Orthorhombic TiSb4 from first principles

This crystal was modelled from TiBi4 (Ibam) by replacing Bi by P, then replacing P by Sb.

The geometry is from PBEsol (our DFT code, 420 eV cutoff) under symmetry constraints. Values from the hybrid HSE06 (our DFT code), the machine-learned potential SevenNet-0 and r2SCAN (our DFT code) follow a separate relaxation.

Computing times, on virtual CPUs of a shared AMD EPYC server
Method | k-points | One run
PBEsol (our DFT code) | 8×8×11 | 42 s on 1 CPU
r2SCAN (our DFT code) | 8×8×11 | 37 s on 1 CPU
rMS-RPBEl (VASP) | 8×8×11 | not given
HSE06 (our DFT code) | 7×7×9 | 33 s on 8 CPUs
SevenNet-0 | n/a | under 1 s on 1 CPU
PBEsol+DMFT (w2dynamics) | 10×6×6 | not given
One run is the wall time to compute the 5-atom cell from scratch, at fixed geometry with those k-points, plus any analysis of its bands, orbitals and charges, which differs between methods. DMFT's k-points and times are for primitive cells, which can have fewer atoms, and one run covers its bands and all the iterations of its loop.

The cell's proportions changed by 29% as it relaxed. PBEsol: This metal's shear constants change too much with the k-mesh or smearing to give. HSE06 tends to make a metal's bands too wide and its moments too large, so a GGA is often nearer to measurement. The density of states is a broadened average over interpolated bands, and can be 20% or more from the value at the Fermi level itself.

Formation energy (eV/atom): PBEsol gives −0.106, HSE06 gives −0.071, SevenNet-0 gives −0.210, r2SCAN gives −0.079
Volume per atom (Å³): PBEsol gives 25.88, HSE06 gives 26.29, SevenNet-0 gives 25.71, r2SCAN gives 26.73
Bulk modulus (GPa): PBEsol gives 55, HSE06 gives 50, SevenNet-0 gives 66
Density of states within 0.4 eV of E_F (states/eV per atom): PBEsol gives 0.74, HSE06 gives 0.50, r2SCAN gives 0.69

It has no band gap in PBEsol, and the states at the Fermi level are mainly Ti d and Sb p. It has none in HSE06 either. Dynamical mean-field theory (PBEsol+DMFT in w2dynamics; U = 3.7 eV and J = 0.57 eV on Ti d; a static U of 2 eV on Sb p) describes the paramagnet at 600 K. Such results depend on U and J, and some true Mott insulators stay metals. The paramagnet is a Fermi liquid. It has a mass enhancement of 1.2 and no large unscreened d moment.

At 0 K, PBEsol finds no imaginary vibration at the zone centre.

data_TiSb4
_symmetry_space_group_name_H-M 'Cmmm'
_symmetry_Int_Tables_number 65
_cell_length_a 6.459
_cell_length_b 12.741
_cell_length_c 3.146
_cell_angle_alpha 90
_cell_angle_beta 90
_cell_angle_gamma 90
loop_
_atom_site_label
_atom_site_fract_x
_atom_site_fract_y
_atom_site_fract_z
Ti1 0 0 0.5
Sb1 0.2658 0.132 0